Relaxed structures: AlB3N4

In AlB3N4, every Al atom was replaced by Sc, In or Sb. Each began in the structure of AlB3N4, and the atoms and the lattice relaxed within its symmetry.

AlB3N4 (P-6m2), unstable to distortion according to a learned potential, relaxed in rVV10:
{"group": "P-6m2", "cell": {"a": 2.713, "c": 13.76}, "sites": [["Al", "1b", 0, 0, 0.5], ["B", "1a", 0, 0, 0], ["B", "2g", 0, 0, 0.2453], ["N", "1c", "1/3", "2/3", 0], ["N", "1d", "1/3", "2/3", 0.5], ["N", "2i", "2/3", "1/3", 0.2452]]}

ScB3N4 (P-6m2), unstable to distortion according to a learned potential, relaxed in rVV10:
{"group": "P-6m2", "cell": {"a": 2.881, "c": 12.698}, "sites": [["B", "1a", 0, 0, 0], ["B", "2g", 0, 0, 0.2457], ["N", "1c", "1/3", "2/3", 0], ["N", "1d", "1/3", "2/3", 0.5], ["N", "2i", "2/3", "1/3", 0.2487], ["Sc", "1b", 0, 0, 0.5]]}

InB3N4 (P-6m2), unstable to distortion according to a learned potential, relaxed in rVV10:
{"group": "P-6m2", "cell": {"a": 2.971, "c": 13.267}, "sites": [["B", "1a", 0, 0, 0], ["B", "2g", 0, 0, 0.2415], ["In", "1b", 0, 0, 0.5], ["N", "1c", "1/3", "2/3", 0], ["N", "1d", "1/3", "2/3", 0.5], ["N", "2i", "2/3", "1/3", 0.2431]]}

SbB3N4 (P-6m2), unstable to distortion according to a learned potential, relaxed in rVV10:
{"group": "P-6m2", "cell": {"a": 3.011, "c": 11.863}, "sites": [["B", "1a", 0, 0, 0], ["B", "2g", 0, 0, 0.2797], ["N", "1c", "1/3", "2/3", 0], ["N", "1d", "1/3", "2/3", 0.5], ["N", "2i", "2/3", "1/3", 0.2716], ["Sb", "1b", 0, 0, 0.5]]}

ScB3N4 (P-6m2), held on the lattice of AlB3N4, relaxed in rVV10:
{"group": "P-6m2", "cell": {"a": 2.713, "c": 13.755}, "sites": [["B", "1a", 0, 0, 0], ["B", "2g", 0, 0, 0.2361], ["N", "1c", "1/3", "2/3", 0], ["N", "1d", "1/3", "2/3", 0.5], ["N", "2i", "2/3", "1/3", 0.2365], ["Sc", "1b", 0, 0, 0.5]]}
